Relaxed structures: LuAu2In

Biaxial strain was applied to LuAu2In in the (001) plane. Positive strain is tensile. The atoms and the rest of the lattice relaxed, so that the only stress is the imposed one.

LuAu2In (Fm-3m), -3% biaxial strain in the (001) plane, relaxed in r2SCAN (VASP):
{"group": "I4/mmm", "cell": {"a": 4.712, "c": 7.22}, "sites": [["Au", "4d", 0, 0.5, 0.25], ["In", "2a", 0, 0, 0], ["Lu", "2b", 0, 0, 0.5]]}

LuAu2In (Fm-3m), -3% biaxial strain in the (001) plane, relaxed in PBE (GPAW):
{"group": "I4/mmm", "cell": {"a": 4.755, "c": 7.284}, "sites": [["Au", "4d", 0, 0.5, 0.25], ["In", "2a", 0, 0, 0], ["Lu", "2b", 0, 0, 0.5]]}

LuAu2In (Fm-3m), -1.5% biaxial strain in the (001) plane, relaxed in r2SCAN (VASP):
{"group": "I4/mmm", "cell": {"a": 4.785, "c": 7.049}, "sites": [["Au", "4d", 0, 0.5, 0.25], ["In", "2a", 0, 0, 0], ["Lu", "2b", 0, 0, 0.5]]}

LuAu2In (Fm-3m), -1.5% biaxial strain in the (001) plane, relaxed in PBE (GPAW):
{"group": "I4/mmm", "cell": {"a": 4.829, "c": 7.109}, "sites": [["Au", "4d", 0, 0.5, 0.25], ["In", "2a", 0, 0, 0], ["Lu", "2b", 0, 0, 0.5]]}

LuAu2In (Fm-3m), +1.5% biaxial strain in the (001) plane, relaxed in r2SCAN (VASP):
{"group": "I4/mmm", "cell": {"a": 4.931, "c": 6.707}, "sites": [["Au", "4d", 0, 0.5, 0.25], ["In", "2a", 0, 0, 0], ["Lu", "2b", 0, 0, 0.5]]}

LuAu2In (Fm-3m), +1.5% biaxial strain in the (001) plane, relaxed in PBE (GPAW):
{"group": "I4/mmm", "cell": {"a": 4.976, "c": 6.771}, "sites": [["Au", "4d", 0, 0.5, 0.25], ["In", "2a", 0, 0, 0], ["Lu", "2b", 0, 0, 0.5]]}

LuAu2In (Fm-3m), +3% biaxial strain in the (001) plane, relaxed in r2SCAN (VASP):
{"group": "I4/mmm", "cell": {"a": 5.004, "c": 6.566}, "sites": [["Au", "4d", 0, 0.5, 0.25], ["In", "2a", 0, 0, 0], ["Lu", "2b", 0, 0, 0.5]]}

LuAu2In (Fm-3m), +3% biaxial strain in the (001) plane, relaxed in PBE (GPAW):
{"group": "I4/mmm", "cell": {"a": 5.049, "c": 6.628}, "sites": [["Au", "4d", 0, 0.5, 0.25], ["In", "2a", 0, 0, 0], ["Lu", "2b", 0, 0, 0.5]]}

LuAu2In (Fm-3m), +3% biaxial strain in the (001) plane, other dimensions held, relaxed in r2SCAN (VASP):
{"group": "I4/mmm", "cell": {"a": 5.004, "c": 6.87}, "sites": [["Au", "4d", 0, 0.5, 0.25], ["In", "2a", 0, 0, 0], ["Lu", "2b", 0, 0, 0.5]]}

LuAu2In (Fm-3m), +3% biaxial strain in the (001) plane, other dimensions held, relaxed in PBE (GPAW):
{"group": "I4/mmm", "cell": {"a": 5.049, "c": 6.933}, "sites": [["Au", "4d", 0, 0.5, 0.25], ["In", "2a", 0, 0, 0], ["Lu", "2b", 0, 0, 0.5]]}
